Relaxed structures: FeAl

Films of FeAl with (110) faces were cut to different thicknesses. Each has the bulk's composition, and bare surfaces. The in-plane lattice was held at the bulk's, and all atoms relaxed.

The (110) surface of FeAl (Pm-3m), 4.0 Å film, spin-polarized, relaxed in PBEsol (Quantum ESPRESSO):
4
Lattice="2.8451 0 0 0 4.0235 0 0 0 15.0124" pbc="T T F"
Al 0 2.012 6.114
Fe 1.423 0 6.76
Fe 1.423 2.012 8.252
Al 0 0 8.899

The (110) surface of FeAl (Pm-3m), 6.0 Å film, spin-polarized, relaxed in PBEsol (Quantum ESPRESSO):
6
Lattice="2.8451 0 0 0 4.0235 0 0 0 17.0249" pbc="T T F"
Al 0 2.012 6.378
Fe 1.423 0 6.537
Al 0 0 8.512
Fe 1.423 2.012 8.512
Fe 1.423 0 10.487
Al 0 2.012 10.647

The (110) surface of FeAl (Pm-3m), 8.0 Å film, spin-polarized, relaxed in PBEsol (Quantum ESPRESSO):
8
Lattice="2.8451 0 0 0 4.0235 0 0 0 19.0373" pbc="T T F"
Al 0 2.012 6.247
Fe 1.423 0 6.645
Fe 1.423 2.012 8.325
Al 0 0 8.655
Al 0 2.012 10.383
Fe 1.423 0 10.712
Fe 1.423 2.012 12.392
Al 0 0 12.79

The (110) surface of FeAl (Pm-3m), 10.1 Å film, spin-polarized, relaxed in PBEsol (Quantum ESPRESSO):
10
Lattice="2.8451 0 0 0 4.0235 0 0 0 21.0497" pbc="T T F"
Al 0 2.012 6.218
Fe 1.423 0 6.617
Fe 1.423 2.012 8.326
Al 0 0 8.613
Fe 1.423 0 10.525
Al 0 2.012 10.525
Al 0 0 12.437
Fe 1.423 2.012 12.724
Fe 1.423 0 14.433
Al 0 2.012 14.831
